Relaxed structures: In2AsSb

In In2AsSb, every In atom was replaced by Al or Ga. Each began in the structure of In2AsSb, and the atoms and the lattice relaxed within its symmetry.

Al2AsSb (P-4m2), relaxed in r2SCAN+D3(BJ) (VASP):
{"group": "P-4m2", "cell": {"a": 4.174, "c": 5.903}, "sites": [["Al", "2g", 0, 0.5, 0.7696], ["As", "1a", 0, 0, 0], ["Sb", "1c", 0.5, 0.5, 0.5]]}

Ga2AsSb (P-4m2), relaxed in r2SCAN+D3(BJ) (VASP):
{"group": "P-4m2", "cell": {"a": 4.156, "c": 5.874}, "sites": [["As", "1a", 0, 0, 0], ["Ga", "2g", 0, 0.5, 0.7673], ["Sb", "1c", 0.5, 0.5, 0.5]]}

Ga2AsSb (P-4m2), relaxed in PBE (CP2K):
{"group": "P-4m2", "cell": {"a": 4.253, "c": 5.997}, "sites": [["As", "1a", 0, 0, 0], ["Ga", "2g", 0, 0.5, 0.7691], ["Sb", "1c", 0.5, 0.5, 0.5]]}

Ga2AsSb (P-4m2), held on the lattice of In2AsSb, relaxed in PBEsol (GPAW):
{"group": "P-4m2", "cell": {"a": 4.451, "c": 6.28}, "sites": [["As", "1a", 0, 0, 0], ["Ga", "2g", 0, 0.5, 0.7649], ["Sb", "1c", 0.5, 0.5, 0.5]]}

Ga2AsSb (P-4m2), held on the lattice of In2AsSb, relaxed in LDA (VASP):
{"group": "P-4m2", "cell": {"a": 4.425, "c": 6.238}, "sites": [["As", "1a", 0, 0, 0], ["Ga", "2g", 0, 0.5, 0.7654], ["Sb", "1c", 0.5, 0.5, 0.5]]}

Ga2AsSb (P-4m2), held on the lattice of In2AsSb, relaxed in r2SCAN+D3(BJ) (VASP):
{"group": "P-4m2", "cell": {"a": 4.46, "c": 6.303}, "sites": [["As", "1a", 0, 0, 0], ["Ga", "2g", 0, 0.5, 0.7659], ["Sb", "1c", 0.5, 0.5, 0.5]]}
